Relaxed structures: TaPd

In TaPd, one Pd atom in 16 was replaced by Pt or Au. All runs used one cell of 32 atoms, in which the atoms and the lattice relaxed.

TaPd (P4/nmm), relaxed in r2SCAN+rVV10:
{"group": "P4/nmm", "origin": 2, "cell": {"a": 3.277, "c": 6.047}, "sites": [["Pd", "2c", 0.25, 0.25, 0.6301], ["Ta", "2c", 0.25, 0.25, 0.1453]]}

TaPd (P4/nmm), relaxed in HSE12s:
{"group": "P4/nmm", "origin": 2, "cell": {"a": 3.272, "c": 6.089}, "sites": [["Pd", "2c", 0.25, 0.25, 0.6307], ["Ta", "2c", 0.25, 0.25, 0.1459]]}

Pt substituting for Pd in TaPd (P4/nmm), 1 in 16, relaxed in r2SCAN:
{"group": "I4mm", "cell": {"a": 9.304, "c": 12.136}, "sites": [["Pd", "2a", 0, 0, 0.6903], ["Pd", "4b", 0, 0.5, 0.1906], ["Pd", "8c", 0.2491, 0.2491, 0.69], ["Pd", "8d", 0, 0.2501, 0.5594], ["Pd", "8d", 0, 0.2509, 0.0596], ["Pt", "2a", 0, 0, 0.1925], ["Ta", "2a", 0, 0, 0.4482], ["Ta", "2a", 0, 0, 0.9495], ["Ta", "4b", 0, 0.5, 0.4476], ["Ta", "8c", 0.2499, 0.2499, 0.4471], ["Ta", "8d", 0, 0.2498, 0.8027], ["Ta", "8d", 0, 0.2499, 0.302]]}

Pt substituting for Pd in TaPd (P4/nmm), 1 in 16, relaxed in PBEsol:
{"group": "I4mm", "cell": {"a": 9.285, "c": 11.981}, "sites": [["Pd", "2a", 0, 0, 0.6897], ["Pd", "4b", 0, 0.5, 0.1901], ["Pd", "8c", 0.2492, 0.2492, 0.6895], ["Pd", "8d", 0, 0.2501, 0.5599], ["Pd", "8d", 0, 0.2509, 0.0601], ["Pt", "2a", 0, 0, 0.1919], ["Ta", "2a", 0, 0, 0.4481], ["Ta", "2a", 0, 0, 0.949], ["Ta", "4b", 0, 0.5, 0.4476], ["Ta", "8c", 0.25, 0.25, 0.4471], ["Ta", "8d", 0, 0.2499, 0.8027], ["Ta", "8d", 0, 0.25, 0.3022]]}

Pt substituting for Pd in TaPd (P4/nmm), 1 in 16, relaxed in r2SCAN+rVV10:
{"group": "I4mm", "cell": {"a": 9.278, "c": 12.084}, "sites": [["Pd", "2a", 0, 0, 0.69], ["Pd", "4b", 0, 0.5, 0.1903], ["Pd", "8c", 0.2492, 0.2492, 0.6897], ["Pd", "8d", 0, 0.2501, 0.5597], ["Pd", "8d", 0, 0.251, 0.0599], ["Pt", "2a", 0, 0, 0.1922], ["Ta", "2a", 0, 0, 0.4482], ["Ta", "2a", 0, 0, 0.9495], ["Ta", "4b", 0, 0.5, 0.4477], ["Ta", "8c", 0.2499, 0.2499, 0.4472], ["Ta", "8d", 0, 0.2499, 0.8026], ["Ta", "8d", 0, 0.25, 0.3019]]}

Pt substituting for Pd in TaPd (P4/nmm), 1 in 16, relaxed in HSE06:
{"group": "I4mm", "cell": {"a": 9.28, "c": 12.163}, "sites": [["Pd", "2a", 0, 0, 0.6903], ["Pd", "4b", 0, 0.5, 0.1905], ["Pd", "8c", 0.2493, 0.2493, 0.69], ["Pd", "8d", 0, 0.2499, 0.5594], ["Pd", "8d", 0, 0.2507, 0.0597], ["Pt", "2a", 0, 0, 0.1924], ["Ta", "2a", 0, 0, 0.4482], ["Ta", "2a", 0, 0, 0.9497], ["Ta", "4b", 0, 0.5, 0.448], ["Ta", "8c", 0.25, 0.25, 0.4473], ["Ta", "8d", 0, 0.2498, 0.8025], ["Ta", "8d", 0, 0.2499, 0.3017]]}

Au substituting for Pd in TaPd (P4/nmm), 1 in 16, relaxed in r2SCAN:
{"group": "I4mm", "cell": {"a": 9.318, "c": 12.137}, "sites": [["Au", "2a", 0, 0, 0.1869], ["Pd", "2a", 0, 0, 0.6905], ["Pd", "4b", 0, 0.5, 0.1897], ["Pd", "8c", 0.2496, 0.2496, 0.6908], ["Pd", "8d", 0, 0.2492, 0.5596], ["Pd", "8d", 0, 0.2506, 0.0593], ["Ta", "2a", 0, 0, 0.4472], ["Ta", "2a", 0, 0, 0.9456], ["Ta", "4b", 0, 0.5, 0.4485], ["Ta", "8c", 0.2497, 0.2497, 0.4477], ["Ta", "8d", 0, 0.25, 0.8023], ["Ta", "8d", 0, 0.2535, 0.3037]]}

Au substituting for Pd in TaPd (P4/nmm), 1 in 16, relaxed in PBEsol:
{"group": "I4mm", "cell": {"a": 9.299, "c": 11.982}, "sites": [["Au", "2a", 0, 0, 0.1869], ["Pd", "2a", 0, 0, 0.69], ["Pd", "4b", 0, 0.5, 0.1891], ["Pd", "8c", 0.2496, 0.2496, 0.6903], ["Pd", "8d", 0, 0.2492, 0.5601], ["Pd", "8d", 0, 0.2503, 0.0598], ["Ta", "2a", 0, 0, 0.4472], ["Ta", "2a", 0, 0, 0.9453], ["Ta", "4b", 0, 0.5, 0.4485], ["Ta", "8c", 0.2498, 0.2498, 0.4476], ["Ta", "8d", 0, 0.2501, 0.8023], ["Ta", "8d", 0, 0.2535, 0.3038]]}

Au substituting for Pd in TaPd (P4/nmm), 1 in 16, relaxed in r2SCAN+rVV10:
{"group": "I4mm", "cell": {"a": 9.292, "c": 12.085}, "sites": [["Au", "2a", 0, 0, 0.1867], ["Pd", "2a", 0, 0, 0.6902], ["Pd", "4b", 0, 0.5, 0.1893], ["Pd", "8c", 0.2496, 0.2496, 0.6904], ["Pd", "8d", 0, 0.2493, 0.56], ["Pd", "8d", 0, 0.2505, 0.0596], ["Ta", "2a", 0, 0, 0.4473], ["Ta", "2a", 0, 0, 0.9457], ["Ta", "4b", 0, 0.5, 0.4486], ["Ta", "8c", 0.2498, 0.2498, 0.4478], ["Ta", "8d", 0, 0.25, 0.8021], ["Ta", "8d", 0, 0.2535, 0.3036]]}

Au substituting for Pd in TaPd (P4/nmm), 1 in 16, relaxed in HSE12s:
{"group": "I4mm", "cell": {"a": 9.277, "c": 12.175}, "sites": [["Au", "2a", 0, 0, 0.1863], ["Pd", "2a", 0, 0, 0.6904], ["Pd", "4b", 0, 0.5, 0.1895], ["Pd", "8c", 0.2499, 0.2499, 0.6907], ["Pd", "8d", 0, 0.2492, 0.5598], ["Pd", "8d", 0, 0.2504, 0.0594], ["Ta", "2a", 0, 0, 0.4475], ["Ta", "2a", 0, 0, 0.9459], ["Ta", "4b", 0, 0.5, 0.4491], ["Ta", "8c", 0.2498, 0.2498, 0.4483], ["Ta", "8d", 0, 0.25, 0.8017], ["Ta", "8d", 0, 0.2537, 0.3033]]}

Au substituting for Pd in TaPd (P4/nmm), 1 in 16, relaxed in HSE06:
{"group": "I4mm", "cell": {"a": 9.293, "c": 12.171}, "sites": [["Au", "2a", 0, 0, 0.1864], ["Pd", "2a", 0, 0, 0.6904], ["Pd", "4b", 0, 0.5, 0.1896], ["Pd", "8c", 0.2498, 0.2498, 0.6907], ["Pd", "8d", 0, 0.2492, 0.5597], ["Pd", "8d", 0, 0.2503, 0.0594], ["Ta", "2a", 0, 0, 0.4474], ["Ta", "2a", 0, 0, 0.9458], ["Ta", "4b", 0, 0.5, 0.4489], ["Ta", "8c", 0.2498, 0.2498, 0.4482], ["Ta", "8d", 0, 0.25, 0.8019], ["Ta", "8d", 0, 0.2536, 0.3034]]}
